Crystal record: CdHgSTe (Pm)

CdHgSTe was modelled from CdHgSeTe (Pm; itself made from CdTe by substitution) by replacing Se by S.

Our DFT code relaxed the cell in r2SCAN, with our DFT code's soft PAW datasets, plane waves to 500 eV, Gaussian smearing of 0.02 eV. A copy was also relaxed with the hybrid HSE06 (VASP) and PBEsol (our DFT code).

Computing times, on virtual CPUs of a shared AMD EPYC server
Method | k-points | One run
r2SCAN (our DFT code) | 4×6×3 | 82 s on 1 CPU
PBEsol (our DFT code) | 4×6×3 | 43 s on 1 CPU
MS2 (VASP) | 4×6×3 | not given
CAM-B3LYP (VASP) | 3×3×2 | not given
HSE06 (VASP) | 3×4×2 | not given
One run is the wall time to compute the 8-atom cell from scratch, at fixed geometry with those k-points, plus any analysis of its bands, orbitals and charges, which differs between methods. Semilocal runs correct the energies, forces and stresses of HSE06 (VASP) for a coarse k-mesh, and a single run's time leaves them out.

Spin-orbit coupling is left out of the properties listed below, though the crystal holds Hg and Te. The formation energy's elemental references include the S8 molecule. The HSE06 k-mesh is coarse, which can put its gap about 0.1 eV off.

The crystal is monoclinic (Pm). Its primitive cell in POSCAR format:
CdHgSTe
1.0
-0.0092 6.1951 0
0 0 -4.4261
-8.8398 0.0099 0
S Cd Te Hg
2 2 2 2
Direct
0.248 0.5 0.999
0.2515 0.5 0.5013
0.4682 0.5 0.7514
0.0384 0 0.5025
0.7473 0 0.747
0.7524 0 0.2551
0.0187 0 0.9992
0.4754 0.5 0.2446

Cd has 2 S at 2.58 to 2.59 and 2 Te at 2.81 to 2.82 Å; Hg has 2 S at 2.59 to 2.66 and 2 Te at 2.80 Å.

Property | Method and value
Band gap (eV) | r2SCAN gives 0.16, HSE06 gives 0.61, PBEsol gives 0.00
Formation energy (eV/atom) | r2SCAN gives −0.415, HSE06 gives −0.416, PBEsol gives −0.305
Volume per atom (Å³) | r2SCAN gives 30.30, HSE06 gives 30.35, PBEsol gives 29.46
Bulk modulus (GPa) | PBEsol gives 49
Harmonic-mean electron mass (m_e) | HSE06 gives 0.065
Harmonic-mean hole mass (m_e) | HSE06 gives 0.16

The r2SCAN gap is so narrow that the bands may be crossed or inverted. CAM-B3LYP typically makes a semiconductor's gap 2.5 eV too wide. The hybrid CAM-B3LYP in the program VASP disagrees on the band gap, giving 2.95 eV.

At 0 K, r2SCAN finds no imaginary vibration at the zone centre.